La3Sc (P63/mmc)

The starting structure is that of Lu3Y (P6_3/mmc), with Y replaced by Sc and Lu replaced by La.

LDA: plane-wave DFT (VASP), gave the structure
PET-OMat-S: machine-learned potential, relaxed for itself

Computing times, on virtual CPUs of a shared server
Method | k-points | One run
LDA (VASP) | 6×6×7 | 4.5 min on 2 CPUs
PET-OMat-S | n/a | under 1 s on 1 CPU
One run is the wall time to compute the 8-atom cell from scratch, at fixed geometry with those k-points, plus any analysis of its bands, orbitals and charges, which differs between methods.

The density of states is a broadened average over interpolated bands, and can be 20% or more from the value at the Fermi level itself.

{"space_group": "P63/mmc (No. 194)", "abc_angstrom": [7.013, 7.013, 5.669], "angles": [90, 90, 120], "sites": [["Sc", "2d", 0.6667, 0.3333, 0.25], ["La", "6h", 0.1713, 0.3427, 0.25]]}

At 0 K, PET-OMat-S finds no imaginary vibration in a supercell of 64 atoms. In LDA it is unstable against its elements.

Property | Method and value
Formation energy (eV/atom) | LDA gives 0.060, PET-OMat-S gives 0.064
Volume per atom (Å³) | LDA gives 30.18, PET-OMat-S gives 34.38
Bulk modulus (GPa) | PET-OMat-S gives 27
Density of states at E_F (states/eV per atom) | LDA gives 1.44

It has no band gap in LDA, and the states at the Fermi level are mainly La d and Sc d.